Relaxed structures: Ca3Hg2

Films of Ca3Hg2 with (100) faces were cut to different thicknesses. Each has the bulk's composition, and bare surfaces. The in-plane lattice was held at the bulk's, and all atoms relaxed.

Ca3Hg2 (P4/mbm), relaxed in PBEsol (Quantum ESPRESSO):
{"group": "P4/mbm", "cell": {"a": 8.367, "c": 4.167}, "sites": [["Ca", "2a", 0, 0, 0], ["Ca", "4h", 0.1575, 0.6575, 0.5], ["Hg", "4g", 0.1381, 0.3619, 0]]}

The (100) surface of Ca3Hg2 (P4/mbm), 4.2 Å film, relaxed in PBEsol (Quantum ESPRESSO):
5
Lattice="8.3667 0 0 0 4.1671 0 0 0 15.6373" pbc="T T F"
Ca 7.249 2.084 6.428
Hg 1.286 0 6.911
Ca 4.183 0 7.819
Hg 7.08 0 8.726
Ca 1.117 2.084 9.209

The (100) surface of Ca3Hg2 (P4/mbm), 8.4 Å film, relaxed in PBEsol (Quantum ESPRESSO):
10
Lattice="8.3667 0 0 0 4.1671 0 0 0 19.8235" pbc="T T F"
Ca 7.249 2.084 6.573
Hg 1.193 0 6.903
Ca 4.112 0 7.791
Hg 7.086 0 8.935
Ca 1.277 2.084 9.266
Ca 5.46 2.084 10.557
Hg 2.902 0 10.888
Ca 8.296 0 12.032
Hg 5.376 0 12.92
Ca 3.066 2.084 13.251

The (100) surface of Ca3Hg2 (P4/mbm), 12.6 Å film, relaxed in PBEsol (Quantum ESPRESSO):
15
Lattice="8.3667 0 0 0 4.1671 0 0 0 24.0096" pbc="T T F"
Ca 7.35 2.084 6.608
Hg 1.303 0 6.907
Ca 4.228 0 7.768
Hg 7.172 0 8.96
Ca 1.412 2.084 9.253
Ca 5.496 2.084 10.661
Hg 3.068 0 10.872
Ca 0 0 12.005
Hg 5.299 0 13.137
Ca 2.871 2.084 13.349
Ca 6.955 2.084 14.757
Hg 1.195 0 15.049
Ca 4.139 0 16.241
Hg 7.064 0 17.103
Ca 1.017 2.084 17.402

The (100) surface of Ca3Hg2 (P4/mbm), 16.7 Å film, relaxed in PBEsol (Quantum ESPRESSO):
20
Lattice="8.3667 0 0 0 4.1671 0 0 0 28.1958" pbc="T T F"
Ca 7.292 2.084 6.604
Hg 1.249 0 6.914
Ca 4.176 0 7.788
Hg 7.117 0 8.961
Ca 1.347 2.084 9.262
Ca 5.444 2.084 10.672
Hg 3.029 0 10.865
Ca 8.298 0 11.996
Hg 5.274 0 13.153
Ca 2.791 2.084 13.336
Ca 6.975 2.084 14.86
Hg 1.09 0 15.043
Ca 4.114 0 16.2
Hg 7.212 0 17.331
Ca 1.261 2.084 17.523
Ca 5.53 2.084 18.934
Hg 2.934 0 19.234
Ca 8.359 0 20.408
Hg 5.433 0 21.282
Ca 3.109 2.084 21.591
